Relaxed structures: Co3B

Films of Co3B with (100) faces were cut to different thicknesses. Each has the bulk's composition, and bare surfaces. The in-plane lattice was held at the bulk's, and all atoms relaxed.

The (100) surface of Co3B (Pnma), 5.1 Å film, spin-polarized, relaxed in r2SCAN:
16
Lattice="6.57 0 0 0 4.4027 0 0 0 17.8381" pbc="T T F"
Co 4.927 3.728 6.685
B 1.642 2.415 7.091
Co 3.578 1.558 7.259
Co 6.277 1.558 7.259
Co 0.392 3.759 7.939
Co 2.893 3.759 7.939
B 4.927 0.366 8.319
Co 1.642 1.635 8.877
Co 4.927 2.768 8.961
B 1.642 4.037 9.519
Co 3.677 0.644 9.9
Co 6.178 0.644 9.9
Co 0.293 2.844 10.58
Co 2.992 2.844 10.58
B 4.927 1.988 10.747
Co 1.642 0.675 11.154

The (100) surface of Co3B (Pnma), 5.1 Å film, spin-polarized, relaxed in PBEsol:
16
Lattice="6.5328 0 0 0 4.3405 0 0 0 17.8381" pbc="T T F"
Co 4.9 3.592 6.705
B 1.633 2.334 7.104
Co 3.585 1.555 7.298
Co 6.214 1.555 7.298
Co 0.408 3.7 7.955
Co 2.858 3.7 7.955
B 4.9 0.369 8.292
Co 1.633 1.568 8.878
Co 4.9 2.772 8.96
B 1.633 3.971 9.546
Co 3.675 0.64 9.884
Co 6.124 0.64 9.884
Co 0.319 2.786 10.54
Co 2.948 2.786 10.54
B 4.9 2.006 10.734
Co 1.633 0.748 11.133

The (100) surface of Co3B (Pnma), 7.6 Å film, spin-polarized, relaxed in r2SCAN:
24
Lattice="6.57 0 0 0 4.4027 0 0 0 20.3809" pbc="T T F"
Co 4.927 3.714 6.702
B 1.642 2.37 7.087
Co 3.596 1.57 7.263
Co 6.259 1.57 7.263
Co 0.399 3.764 7.925
Co 2.886 3.764 7.925
B 4.927 0.388 8.311
Co 1.642 1.618 8.843
Co 4.927 2.779 8.991
B 1.642 4.118 9.527
Co 3.661 0.667 9.846
Co 6.194 0.667 9.846
Co 0.376 2.869 10.535
Co 2.909 2.869 10.535
B 4.927 1.916 10.854
Co 1.642 0.577 11.39
Co 4.927 3.82 11.537
B 1.642 2.589 12.07
Co 3.684 1.563 12.456
Co 6.171 1.563 12.456
Co 0.311 3.771 13.117
Co 2.974 3.771 13.117
B 4.927 0.169 13.294
Co 1.642 1.512 13.679

The (100) surface of Co3B (Pnma), 10.2 Å film, spin-polarized, relaxed in r2SCAN:
32
Lattice="6.57 0 0 0 4.4027 0 0 0 22.9237" pbc="T T F"
Co 4.927 3.738 6.701
B 1.642 2.409 7.077
Co 3.599 1.604 7.254
Co 6.256 1.604 7.254
Co 0.399 3.8 7.909
Co 2.886 3.8 7.909
B 4.927 0.425 8.304
Co 1.642 1.645 8.824
Co 4.927 2.819 9.005
B 1.642 4.15 9.521
Co 3.665 0.682 9.842
Co 6.19 0.682 9.842
Co 0.376 2.886 10.527
Co 2.909 2.886 10.527
B 4.927 1.931 10.861
Co 1.642 0.574 11.371
Co 4.927 3.829 11.553
B 1.642 2.472 12.062
Co 3.661 1.517 12.397
Co 6.193 1.517 12.397
Co 0.38 3.72 13.082
Co 2.905 3.72 13.082
B 4.927 0.253 13.403
Co 1.642 1.584 13.919
Co 4.927 2.758 14.099
B 1.642 3.977 14.619
Co 3.684 0.602 15.014
Co 6.171 0.602 15.014
Co 0.314 2.798 15.669
Co 2.971 2.798 15.669
B 4.927 1.994 15.846
Co 1.642 0.665 16.223

The (100) surface of Co3B (Pnma), 10.2 Å film, spin-polarized, relaxed in PBEsol:
32
Lattice="6.5328 0 0 0 4.3405 0 0 0 22.9237" pbc="T T F"
Co 4.9 3.585 6.727
B 1.633 2.333 7.114
Co 3.609 1.586 7.327
Co 6.19 1.586 7.327
Co 0.417 3.728 7.929
Co 2.85 3.728 7.929
B 4.9 0.374 8.297
Co 1.633 1.612 8.85
Co 4.9 2.796 9.017
B 1.633 4.074 9.531
Co 3.645 0.67 9.837
Co 6.154 0.67 9.837
Co 0.372 2.844 10.538
Co 2.895 2.844 10.538
B 4.9 1.897 10.864
Co 1.633 0.555 11.362
Co 4.9 3.785 11.562
B 1.633 2.444 12.06
Co 3.638 1.496 12.385
Co 6.161 1.496 12.385
Co 0.379 3.671 13.087
Co 2.888 3.671 13.087
B 4.9 0.266 13.392
Co 1.633 1.545 13.907
Co 4.9 2.729 14.074
B 1.633 3.966 14.627
Co 3.683 0.612 14.995
Co 6.116 0.612 14.995
Co 0.343 2.754 15.597
Co 2.924 2.754 15.597
B 4.9 2.007 15.81
Co 1.633 0.755 16.196

The (100) surface of Co3B (Pnma), 12.7 Å film, spin-polarized, relaxed in r2SCAN:
40
Lattice="6.57 0 0 0 4.4027 0 0 0 25.4664" pbc="T T F"
Co 4.927 3.713 6.691
B 1.642 2.393 7.064
Co 3.597 1.589 7.242
Co 6.258 1.589 7.242
Co 0.402 3.785 7.894
Co 2.883 3.785 7.894
B 4.927 0.412 8.287
Co 1.642 1.625 8.819
Co 4.927 2.806 8.999
B 1.642 4.128 9.512
Co 3.667 0.658 9.829
Co 6.188 0.658 9.829
Co 0.377 2.861 10.516
Co 2.908 2.861 10.516
B 4.927 1.905 10.851
Co 1.642 0.563 11.342
Co 4.927 3.8 11.553
B 1.642 2.445 12.064
Co 3.672 1.513 12.391
Co 6.182 1.513 12.391
Co 0.387 3.714 13.076
Co 2.898 3.714 13.076
B 4.927 0.243 13.402
Co 1.642 1.599 13.914
Co 4.927 2.764 14.124
B 1.642 4.106 14.616
Co 3.662 0.659 14.95
Co 6.193 0.659 14.95
Co 0.382 2.86 15.637
Co 2.903 2.86 15.637
B 4.927 1.927 15.955
Co 1.642 0.604 16.467
Co 4.927 3.826 16.647
B 1.642 2.614 17.179
Co 3.687 1.584 17.572
Co 6.168 1.584 17.572
Co 0.312 3.79 18.224
Co 2.973 3.79 18.224
B 4.927 0.191 18.402
Co 1.642 1.512 18.776

The (100) surface of Co3B (Pnma), 12.7 Å film, spin-polarized, relaxed in PBEsol:
40
Lattice="6.5328 0 0 0 4.3405 0 0 0 25.4664" pbc="T T F"
Co 4.9 3.576 6.729
B 1.633 2.327 7.112
Co 3.609 1.577 7.331
Co 6.19 1.577 7.331
Co 0.416 3.718 7.93
Co 2.85 3.718 7.93
B 4.9 0.364 8.298
Co 1.633 1.601 8.849
Co 4.9 2.787 9.022
B 1.633 4.062 9.532
Co 3.648 0.661 9.839
Co 6.151 0.661 9.839
Co 0.374 2.834 10.54
Co 2.893 2.834 10.54
B 4.9 1.89 10.864
Co 1.633 0.562 11.346
Co 4.9 3.774 11.568
B 1.633 2.432 12.07
Co 3.647 1.509 12.403
Co 6.152 1.509 12.403
Co 0.38 3.679 13.064
Co 2.886 3.679 13.064
B 4.9 0.262 13.397
Co 1.633 1.604 13.899
Co 4.9 2.732 14.12
B 1.633 4.06 14.603
Co 3.64 0.664 14.927
Co 6.159 0.664 14.927
Co 0.382 2.831 15.627
Co 2.885 2.831 15.627
B 4.9 1.892 15.935
Co 1.633 0.617 16.444
Co 4.9 3.771 16.617
B 1.633 2.534 17.168
Co 3.683 1.548 17.537
Co 6.117 1.548 17.537
Co 0.342 3.747 18.136
Co 2.924 3.747 18.136
B 4.9 0.156 18.354
Co 1.633 1.406 18.738
